Relaxed structures: Hf2Ta2NbC5

In Hf2Ta2NbC5, one C atom in 15 (next to 1 Hf, 2 Nb and 3 Ta) was replaced by B or S. All runs used one cell of 30 atoms, in which the atoms and the lattice relaxed.

Hf2Ta2NbC5 (C2/m), relaxed in r2SCAN (VASP):
{"group": "C2/m", "cell": {"a": 10.63, "b": 3.204, "c": 7.846, "beta": 119.52}, "sites": [["C", "2a", 0, 0, 0], ["C", "4i", 0.1033, 0.5, 0.4037], ["C", "4i", 0.202, 0, 0.7945], ["Hf", "4i", 0.1001, 0.5, 0.8975], ["Nb", "2c", 0, 0, 0.5], ["Ta", "4i", 0.199, 0, 0.3016]]}

Hf2Ta2NbC5 (C2/m), relaxed in PBEsol (VASP):
{"group": "C2/m", "cell": {"a": 10.563, "b": 3.184, "c": 7.8, "beta": 119.53}, "sites": [["C", "2a", 0, 0, 0], ["C", "4i", 0.1029, 0.5, 0.4039], ["C", "4i", 0.2018, 0, 0.794], ["Hf", "4i", 0.1003, 0.5, 0.8975], ["Nb", "2c", 0, 0, 0.5], ["Ta", "4i", 0.1985, 0, 0.3012]]}

B substituting for C (next to 1 Hf, 2 Nb and 3 Ta) in Hf2Ta2NbC5 (C2/m), 1 in 15, relaxed in r2SCAN (VASP):
30
Lattice="5.3268 -4.8133 -0.0001 5.3268 4.8133 -0.0001 -3.8742 0 6.8403" pbc="T T T"
C 5.327 -1.607 0.009
C 5.327 1.607 0.009
Hf 3.865 -3.204 0.701
Hf 3.862 0 0.698
Hf 3.865 3.204 0.701
C 2.378 -1.607 1.4
C 7.709 0 1.414
C 2.378 1.607 1.4
Ta 0.949 0 2.035
Ta 6.272 -1.604 2.063
Ta 6.272 1.604 2.063
C 4.865 -3.215 2.759
C 4.868 0 2.76
C 4.865 3.215 2.759
Nb 3.395 -1.603 3.417
Nb 8.714 0 3.42
Nb 3.395 1.603 3.417
C 1.916 -3.216 4.077
B 1.926 0 4.073
C 1.916 3.216 4.077
Ta 0.496 -1.606 4.779
Ta 5.826 0 4.781
Ta 0.496 1.606 4.779
C 4.4 -1.599 5.438
C -0.936 0 5.436
C 4.4 1.599 5.438
Hf 2.918 -3.206 6.135
Hf 2.918 3.206 6.135
Hf 2.923 0 6.174
C 6.777 0 6.833

B substituting for C (next to 1 Hf, 2 Nb and 3 Ta) in Hf2Ta2NbC5 (C2/m), 1 in 15, relaxed in PBEsol (VASP):
30
Lattice="5.2935 -4.7843 -0.0012 5.2935 4.7843 -0.0012 -3.8513 0 6.8003" pbc="T T T"
C 5.293 -1.597 0.006
C 5.293 1.597 0.006
Hf 3.838 -3.185 0.696
Hf 3.834 0 0.695
Hf 3.838 3.185 0.696
C 2.363 -1.597 1.396
C 7.659 0 1.406
C 2.363 1.597 1.396
Ta 6.231 -1.596 2.048
Ta 0.935 0 2.019
Ta 6.231 1.596 2.048
C 4.829 -3.196 2.744
C 4.83 0 2.745
C 4.829 3.196 2.744
Nb 3.38 -1.604 3.393
Nb 8.659 0 3.399
Nb 3.38 1.604 3.393
B 1.918 0 4.047
C 1.909 -3.194 4.051
C 1.909 3.194 4.051
Ta 5.793 0 4.749
Ta 0.49 -1.604 4.757
Ta 0.49 1.604 4.757
C 4.371 -1.59 5.402
C -0.929 0 5.4
C 4.371 1.59 5.402
Hf 2.899 -3.187 6.099
Hf 2.908 0 6.137
Hf 2.899 3.187 6.099
C 6.734 0 6.791

S substituting for C (next to 1 Hf, 2 Nb and 3 Ta) in Hf2Ta2NbC5 (C2/m), 1 in 15, relaxed in r2SCAN (VASP):
30
Lattice="5.3754 -4.8482 -0.0066 5.3754 4.8482 -0.0066 -3.9179 0 6.8941" pbc="T T T"
C 5.364 -1.619 -0.003
C 5.364 1.619 -0.003
Hf 3.891 -3.219 0.698
Hf 3.887 0 0.72
Hf 3.891 3.219 0.698
C 2.396 -1.619 1.414
C 7.773 0 1.438
C 2.396 1.619 1.414
Ta 0.821 0 1.901
Ta 6.351 -1.646 2.079
Ta 6.351 1.646 2.079
C 4.942 -3.267 2.746
C 4.942 3.267 2.746
C 4.895 0 2.777
Nb 3.572 -1.782 3.407
Nb -1.948 0 3.435
Nb 3.572 1.782 3.407
C 1.932 -3.214 4.105
S 1.957 0 4.067
C 1.932 3.214 4.105
Ta 5.864 0 4.8
Ta 0.389 -1.748 4.884
Ta 0.389 1.748 4.884
C 4.396 -1.597 5.503
C -0.928 0 5.482
C 4.396 1.597 5.503
Hf 2.925 -3.22 6.165
Hf 2.925 3.22 6.165
Hf 2.993 0 6.309
C 6.825 0 6.842

S substituting for C (next to 1 Hf, 2 Nb and 3 Ta) in Hf2Ta2NbC5 (C2/m), 1 in 15, relaxed in PBEsol (VASP):
30
Lattice="5.3392 -4.8168 -0.0064 5.3392 4.8168 -0.0064 -3.8913 0 6.8508" pbc="T T T"
C 5.329 -1.608 -0.002
C 5.329 1.608 -0.002
Hf 3.862 -3.203 0.694
Hf 3.859 0 0.714
Hf 3.862 3.203 0.694
C 2.381 -1.605 1.413
C 7.722 0 1.435
C 2.381 1.605 1.413
Ta 0.823 0 1.887
Ta 6.3 -1.63 2.061
Ta 6.3 1.63 2.061
C 4.905 -3.246 2.737
C 4.905 3.246 2.737
C 4.857 0 2.76
Nb 3.54 -1.764 3.385
Nb -1.932 0 3.414
Nb 3.54 1.764 3.385
S 1.947 0 4.034
C 1.924 -3.197 4.078
C 1.924 3.197 4.078
Ta 5.827 0 4.773
Ta 0.397 -1.728 4.859
Ta 0.397 1.728 4.859
C -0.921 0 5.443
C 4.366 -1.584 5.46
C 4.366 1.584 5.46
Hf 2.91 -3.202 6.13
Hf 2.91 3.202 6.13
Hf 2.969 0 6.265
C 6.775 0 6.791
